KAgReBr5Cl (P1)

KAgReBr5Cl was modelled from KAgOsCl6 (P312) by replacing Os by Re, then replacing 83.3% of the Cl by Br in an ordered pattern.

How was it computed?
Structure relaxed by r2SCAN in the program VASP. Relaxed separately: the hybrid HSE06 (VASP) and PBEsol (GPAW).

Computing times, on virtual CPUs of a shared Intel Xeon server
Method | k-points | One run
r2SCAN (VASP) | 4×4×4 | not given
r2SCAN (GPAW) | 4×4×4 | 5.9 min on 8 CPUs
PBEsol (GPAW) | 4×4×4 | 3.4 min on 6 CPUs
HSE06 (VASP) | 2×2×2 | not given
r2SCANh (VASP) | 3×3×2 | not given
One run is the wall time to compute the 9-atom cell from scratch, at fixed geometry with those k-points, plus any analysis of its bands, orbitals and charges, which differs between methods. Semilocal runs correct the energies, forces and stresses of HSE06 (VASP) for a coarse k-mesh, and a single run's time leaves them out.

Spin-orbit coupling is left out of the properties listed below, though the crystal holds Re. The formation energy's elemental references include the Br2 molecule. The HSE06 k-mesh is coarse, which can put its gap about 0.1 eV off. The spins were started parallel, and another order may lie lower.

Where are the atoms?
Triclinic, P1 (No. 1), with a = 6.825 Å, b = 6.953 Å, c = 6.973 Å, α = 118.5°, β = 91.6°, γ = 91.1°
Br (0.704, 0.376, 0.060), (0.695, 0.960, 0.317), (0.705, 0.687, 0.642), (0.269, 0.961, 0.581), (0.268, 0.603, 0.009)
Cl (0.292, 0.402, 0.373)
K (0.044, 0.019, 0.018)
Ag (0.536, 0.328, 0.669)
Re (0.487, 0.663, 0.331)

What does the calculation predict?
Property | r2SCAN | HSE06 | PBEsol
Band gap (eV) | 1.38 | 2.40 | 0.56
Formation energy (eV/atom) | −0.942 | −0.871 | −0.762
Spin moment per atom (μB) | 0.33 | 0.33 | 0.33
Volume per atom (Å³) | 32.27 | 33.84 | 31.14
Harmonic-mean electron mass (m_e) | n/a | n/a | 1.183

In r2SCAN the valence edge is mainly Br p, Re d and Ag d; the conduction edge is mainly Re d.

What is known of its stability?
At 0 K, the machine-learned potential MACE-MPA-0 finds no imaginary vibration in a supercell of 72 atoms.